Relaxed structures: Al3GaN3P

The Ga and Al atoms of Al3GaN3P were arranged in different patterns on the sites that they share. All patterns used one cell of 16 atoms with 8 of these sites, and the atoms and the lattice relaxed.

Al3GaN3P (Cm), relaxed in PBEsol (VASP):
{"group": "Cm", "cell": {"a": 10.693, "b": 6.581, "c": 7.808, "beta": 132.42}, "sites": [["Al", "2a", 0.3281, 0.5, 0.6254], ["Al", "2a", 0.4234, 0.5, 0.3308], ["Al", "4b", 0.1138, 0.249, 0.2047], ["Al", "4b", 0.1341, 0.2497, 0.8331], ["Ga", "2a", 0.3243, 0, 0.6311], ["Ga", "2a", 0.4272, 0, 0.334], ["N", "2a", 0.0162, 0, 0.6513], ["N", "2a", 0.0202, 0.5, 0.6594], ["N", "2a", 0.1019, 0, 0.322], ["N", "2a", 0.1129, 0.5, 0.3296], ["N", "4b", 0.28, 0.254, 0.1784], ["P", "4b", 0.3551, 0.2535, 0.842]]}

Al3GaN3P (P1), relaxed in PBEsol (VASP):
16
Lattice="-5.3357 3.286 -0.0434 5.3339 3.2831 0.0419 -0.0452 -3.2833 -5.779" pbc="T T T"
P -2.069 -0.009 -4.878
P 3.365 0.023 -4.861
Ga 0.214 0.001 -4.81
Al 0.333 3.281 -4.81
N 0.594 -1.661 -3.75
Ga -2.797 1.682 -3.658
N 0.621 1.662 -3.733
Al 2.493 1.613 -3.585
N -2.043 1.641 -1.877
Al -0.096 1.638 -1.91
N 3.261 1.638 -1.886
Al -0.107 4.929 -1.927
Al -2.795 3.282 -1.221
Al 2.538 3.283 -1.167
N 0.615 3.288 -1.08
N 0.62 -0.006 -1.048
